Relaxed structures: Ga3AsSb2

Films of Ga3AsSb2 with (010) faces were cut to different thicknesses. Each has the bulk's composition, and bare surfaces. Indices refer to the conventional cell of the ordered crystal (Imm2). On the cubic axes of the simpler crystal in which As and Sb aren't told apart, (010) is of the type {110}. The in-plane lattice was held at the bulk's, and all atoms relaxed.

The (010) surface of Ga3AsSb2 (Imm2), 6.4 Å film, relaxed in PBE (GPAW):
6
Lattice="6.0523 0 0 0 4.2949 0 0 0 17.2634" pbc="T T F"
Sb 1.492 0 6.222
Ga 2.853 2.147 6.985
Ga 0.178 0 8.632
As 4.751 2.147 8.632
Ga 2.853 2.147 10.279
Sb 1.492 0 11.042

The (010) surface of Ga3AsSb2 (Imm2), 19.3 Å film, relaxed in PBE (GPAW):
18
Lattice="6.0523 0 0 0 4.2949 0 0 0 30.1295" pbc="T T F"
Sb 1.416 0 6.238
Ga 2.705 2.147 7.1
Ga 6.034 0 8.536
As 4.633 2.147 8.649
Sb 1.558 0 10.735
Ga 3.151 2.147 10.689
Sb 4.597 2.147 12.946
Ga 0.125 0 13.012
As 1.57 0 15.065
Ga 2.952 2.147 15.065
Ga 0.125 0 17.118
Sb 4.597 2.147 17.183
Sb 1.558 0 19.394
Ga 3.151 2.147 19.44
As 4.633 2.147 21.48
Ga 6.034 0 21.594
Ga 2.705 2.147 23.03
Sb 1.416 0 23.891
